Relaxed structures: MgRuCoGe

Films of MgRuCoGe with (110) faces were cut to different thicknesses. Each has the bulk's composition, and bare surfaces. The in-plane lattice was held at the bulk's, and all atoms relaxed.

The (110) surface of MgRuCoGe (F-43m), 6.3 Å film, spin-polarized, relaxed in r2SCAN (doubtful: the cells may be in different spin or electronic states, so their differences needn't come from the stated change):
12
Lattice="5.9137 0 0 0 4.1816 0 0 0 17.1716" pbc="T T F"
Mg 2.98 2.091 5.989
Ru 1.431 0 6.518
Ge 0.046 2.091 6.578
Co 4.46 0 6.664
Mg 0.065 0 8.586
Ge 2.833 0 8.586
Co 1.555 2.091 8.586
Ru 4.323 2.091 8.586
Co 4.46 0 10.508
Ge 0.046 2.091 10.594
Ru 1.431 0 10.653
Mg 2.98 2.091 11.183

The (110) surface of MgRuCoGe (F-43m), 6.3 Å film, spin-polarized, relaxed in PBEsol:
12
Lattice="5.8995 0 0 0 4.1716 0 0 0 17.1716" pbc="T T F"
Mg 3.009 2.086 6.028
Ru 1.425 0 6.569
Ge 5.895 2.086 6.581
Co 4.471 0 6.697
Mg 0.026 0 8.586
Ge 2.884 0 8.586
Co 1.55 2.086 8.586
Ru 4.288 2.086 8.586
Co 4.471 0 10.474
Ru 1.425 0 10.602
Ge 5.895 2.086 10.591
Mg 3.009 2.086 11.144

The (110) surface of MgRuCoGe (F-43m), 6.3 Å film, spin-polarized, relaxed in r2SCAN+rVV10 (doubtful: the cells may be in different spin or electronic states, so their differences needn't come from the stated change):
12
Lattice="5.8969 0 0 0 4.1698 0 0 0 17.1716" pbc="T T F"
Mg 2.976 2.085 5.971
Ru 1.43 0 6.522
Ge 0.044 2.085 6.582
Co 4.447 0 6.668
Mg 0.064 0 8.586
Ge 2.824 0 8.586
Co 1.55 2.085 8.586
Ru 4.307 2.085 8.586
Co 4.447 0 10.504
Ru 1.43 0 10.65
Ge 0.044 2.085 10.589
Mg 2.976 2.085 11.201

The (110) surface of MgRuCoGe (F-43m), 10.4 Å film, relaxed in r2SCAN:
20
Lattice="5.9137 0 0 0 4.1816 0 0 0 21.3431" pbc="T T F"
Mg 3.02 2.091 6.067
Ru 1.411 0 6.571
Ge 0.008 2.091 6.55
Co 4.54 0 6.656
Ge 2.932 0 8.542
Ru 4.362 2.091 8.533
Co 1.503 2.091 8.552
Mg 5.909 0 8.672
Ru 1.503 0 10.672
Co 4.391 0 10.672
Mg 2.952 2.091 10.672
Ge 5.876 2.091 10.672
Mg 5.909 0 12.671
Ge 2.932 0 12.801
Co 1.503 2.091 12.791
Ru 4.362 2.091 12.81
Co 4.54 0 14.687
Ru 1.411 0 14.772
Ge 0.008 2.091 14.793
Mg 3.02 2.091 15.276

The (110) surface of MgRuCoGe (F-43m), 10.4 Å film, relaxed in PBEsol:
20
Lattice="5.8995 0 0 0 4.1716 0 0 0 21.3431" pbc="T T F"
Mg 3.015 2.086 6.019
Ge 0.015 2.086 6.548
Ru 1.409 0 6.586
Co 4.524 0 6.676
Ru 4.344 2.086 8.52
Ge 2.92 0 8.554
Co 1.507 2.086 8.554
Mg 5.893 0 8.681
Ru 1.499 0 10.672
Co 4.379 0 10.672
Mg 2.951 2.086 10.672
Ge 5.859 2.086 10.672
Mg 5.893 0 12.662
Ge 2.92 0 12.789
Co 1.507 2.086 12.789
Ru 4.344 2.086 12.823
Co 4.524 0 14.667
Ru 1.409 0 14.757
Ge 0.015 2.086 14.795
Mg 3.015 2.086 15.324

The (110) surface of MgRuCoGe (F-43m), 10.4 Å film, relaxed in r2SCAN+rVV10:
20
Lattice="5.8969 0 0 0 4.1698 0 0 0 21.3431" pbc="T T F"
Mg 3.015 2.085 6.054
Ru 1.411 0 6.582
Ge 0.009 2.085 6.556
Co 4.526 0 6.664
Ru 4.348 2.085 8.536
Ge 2.923 0 8.551
Co 1.499 2.085 8.558
Mg 5.891 0 8.676
Ru 1.496 0 10.672
Co 4.379 0 10.672
Mg 2.944 2.085 10.672
Ge 5.858 2.085 10.672
Mg 5.891 0 12.667
Ge 2.923 0 12.792
Co 1.499 2.085 12.785
Ru 4.348 2.085 12.807
Co 4.526 0 14.679
Ru 1.411 0 14.762
Ge 0.009 2.085 14.787
Mg 3.015 2.085 15.289

The (110) surface of MgRuCoGe (F-43m), 14.6 Å film, relaxed in r2SCAN:
28
Lattice="5.9137 0 0 0 4.1816 0 0 0 25.5147" pbc="T T F"
Mg 3.027 2.091 6.047
Ge 0.015 2.091 6.535
Ru 1.428 0 6.578
Co 4.543 0 6.647
Co 1.505 2.091 8.545
Ru 4.363 2.091 8.52
Ge 2.936 0 8.558
Mg 5.911 0 8.661
Ge 5.888 2.091 10.639
Ru 1.479 0 10.683
Co 4.41 0 10.672
Mg 2.95 2.091 10.662
Ge 2.954 0 12.757
Mg 5.899 0 12.757
Co 1.469 2.091 12.757
Ru 4.428 2.091 12.757
Ru 1.479 0 14.832
Co 4.41 0 14.842
Mg 2.95 2.091 14.853
Ge 5.888 2.091 14.875
Mg 5.911 0 16.854
Ge 2.936 0 16.957
Co 1.505 2.091 16.97
Ru 4.363 2.091 16.995
Ru 1.428 0 18.937
Co 4.543 0 18.868
Ge 0.015 2.091 18.979
Mg 3.027 2.091 19.467

The (110) surface of MgRuCoGe (F-43m), 14.6 Å film, relaxed in PBEsol:
28
Lattice="5.8995 0 0 0 4.1716 0 0 0 25.5147" pbc="T T F"
Mg 3.023 2.086 6.004
Ge 0.02 2.086 6.538
Ru 1.427 0 6.598
Co 4.524 0 6.677
Co 1.509 2.086 8.544
Ru 4.344 2.086 8.509
Ge 2.923 0 8.578
Mg 5.896 0 8.679
Ge 5.872 2.086 10.637
Ru 1.476 0 10.696
Co 4.4 0 10.683
Mg 2.946 2.086 10.662
Ge 2.949 0 12.757
Mg 5.884 0 12.757
Co 1.468 2.086 12.757
Ru 4.419 2.086 12.757
Ru 1.476 0 14.819
Co 4.4 0 14.832
Mg 2.946 2.086 14.853
Ge 5.872 2.086 14.878
Mg 5.896 0 16.836
Ge 2.923 0 16.937
Co 1.509 2.086 16.97
Ru 4.344 2.086 17.006
Co 4.524 0 18.838
Ru 1.427 0 18.917
Ge 0.02 2.086 18.976
Mg 3.023 2.086 19.511

The (110) surface of MgRuCoGe (F-43m), 14.6 Å film, relaxed in r2SCAN+rVV10:
28
Lattice="5.8969 0 0 0 4.1698 0 0 0 25.5147" pbc="T T F"
Mg 3.022 2.085 6.04
Ge 0.015 2.085 6.546
Ru 1.428 0 6.595
Co 4.53 0 6.661
Ru 4.349 2.085 8.528
Ge 2.928 0 8.573
Co 1.501 2.085 8.556
Mg 5.893 0 8.672
Ge 5.87 2.085 10.643
Ru 1.474 0 10.69
Co 4.397 0 10.678
Mg 2.942 2.085 10.667
Ge 2.945 0 12.757
Mg 5.881 0 12.757
Co 1.465 2.085 12.757
Ru 4.415 2.085 12.757
Ru 1.474 0 14.825
Co 4.397 0 14.836
Mg 2.942 2.085 14.848
Ge 5.87 2.085 14.871
Mg 5.893 0 16.843
Ge 2.928 0 16.942
Co 1.501 2.085 16.959
Ru 4.349 2.085 16.986
Ru 1.428 0 18.92
Co 4.53 0 18.854
Ge 0.015 2.085 18.968
Mg 3.022 2.085 19.475

The (110) surface of MgRuCoGe (F-43m), 18.8 Å film, relaxed in r2SCAN:
36
Lattice="5.9137 0 0 0 4.1816 0 0 0 29.6862" pbc="T T F"
Mg 3.028 2.091 6.042
Ge 0.018 2.091 6.528
Ru 1.427 0 6.568
Co 4.546 0 6.642
Ge 2.936 0 8.55
Co 1.506 2.091 8.539
Ru 4.366 2.091 8.512
Mg 0.001 0 8.656
Ge 5.892 2.091 10.63
Ru 1.486 0 10.678
Co 4.411 0 10.665
Mg 2.953 2.091 10.652
Mg 5.904 0 12.748
Co 1.471 2.091 12.746
Ru 4.43 2.091 12.744
Ge 2.952 0 12.768
Ru 1.465 0 14.843
Co 4.43 0 14.843
Mg 2.95 2.091 14.843
Ge 5.903 2.091 14.843
Ge 2.952 0 16.918
Mg 5.904 0 16.938
Co 1.471 2.091 16.94
Ru 4.43 2.091 16.942
Ru 1.486 0 19.009
Co 4.411 0 19.021
Mg 2.953 2.091 19.034
Ge 5.892 2.091 19.056
Mg 0.001 0 21.03
Ge 2.936 0 21.136
Co 1.506 2.091 21.148
Ru 4.366 2.091 21.175
Co 4.546 0 23.045
Ru 1.427 0 23.118
Ge 0.018 2.091 23.158
Mg 3.028 2.091 23.644

The (110) surface of MgRuCoGe (F-43m), 18.8 Å film, relaxed in PBEsol:
36
Lattice="5.8995 0 0 0 4.1716 0 0 0 29.6862" pbc="T T F"
Mg 3.024 2.086 6.004
Ge 0.024 2.086 6.536
Ru 1.427 0 6.598
Co 4.529 0 6.677
Co 1.51 2.086 8.546
Ru 4.348 2.086 8.506
Ge 2.925 0 8.577
Mg 0 0 8.68
Ge 5.875 2.086 10.633
Ru 1.482 0 10.696
Co 4.4 0 10.681
Mg 2.949 2.086 10.656
Co 1.468 2.086 12.749
Ru 4.419 2.086 12.747
Ge 2.946 0 12.775
Mg 5.888 0 12.758
Ru 1.462 0 14.843
Co 4.419 0 14.843
Mg 2.943 2.086 14.843
Ge 5.889 2.086 14.843
Ge 2.946 0 16.911
Mg 5.888 0 16.929
Co 1.468 2.086 16.938
Ru 4.419 2.086 16.939
Ru 1.482 0 18.99
Co 4.4 0 19.006
Mg 2.949 2.086 19.03
Ge 5.875 2.086 19.053
Mg 0 0 21.006
Ge 2.925 0 21.109
Co 1.51 2.086 21.14
Ru 4.348 2.086 21.18
Co 4.529 0 23.009
Ru 1.427 0 23.088
Ge 0.024 2.086 23.151
Mg 3.024 2.086 23.682

The (110) surface of MgRuCoGe (F-43m), 18.8 Å film, relaxed in r2SCAN+rVV10:
36
Lattice="5.8969 0 0 0 4.1698 0 0 0 29.6862" pbc="T T F"
Mg 3.023 2.085 6.041
Ge 0.019 2.085 6.546
Ru 1.427 0 6.591
Co 4.533 0 6.662
Ru 4.352 2.085 8.526
Ge 2.927 0 8.571
Co 1.502 2.085 8.557
Mg 0 0 8.674
Ge 5.874 2.085 10.64
Ru 1.48 0 10.691
Co 4.398 0 10.678
Mg 2.945 2.085 10.663
Ru 4.417 2.085 12.75
Ge 2.943 0 12.774
Mg 5.886 0 12.755
Co 1.466 2.085 12.752
Ru 1.46 0 14.843
Co 4.417 0 14.843
Mg 2.942 2.085 14.843
Ge 5.886 2.085 14.843
Ge 2.943 0 16.912
Mg 5.886 0 16.931
Co 1.466 2.085 16.934
Ru 4.417 2.085 16.937
Ru 1.48 0 18.995
Co 4.398 0 19.008
Mg 2.945 2.085 19.023
Ge 5.874 2.085 19.046
Mg 0 0 21.013
Ge 2.927 0 21.115
Co 1.502 2.085 21.129
Ru 4.352 2.085 21.16
Co 4.533 0 23.024
Ru 1.427 0 23.095
Ge 0.019 2.085 23.14
Mg 3.023 2.085 23.645
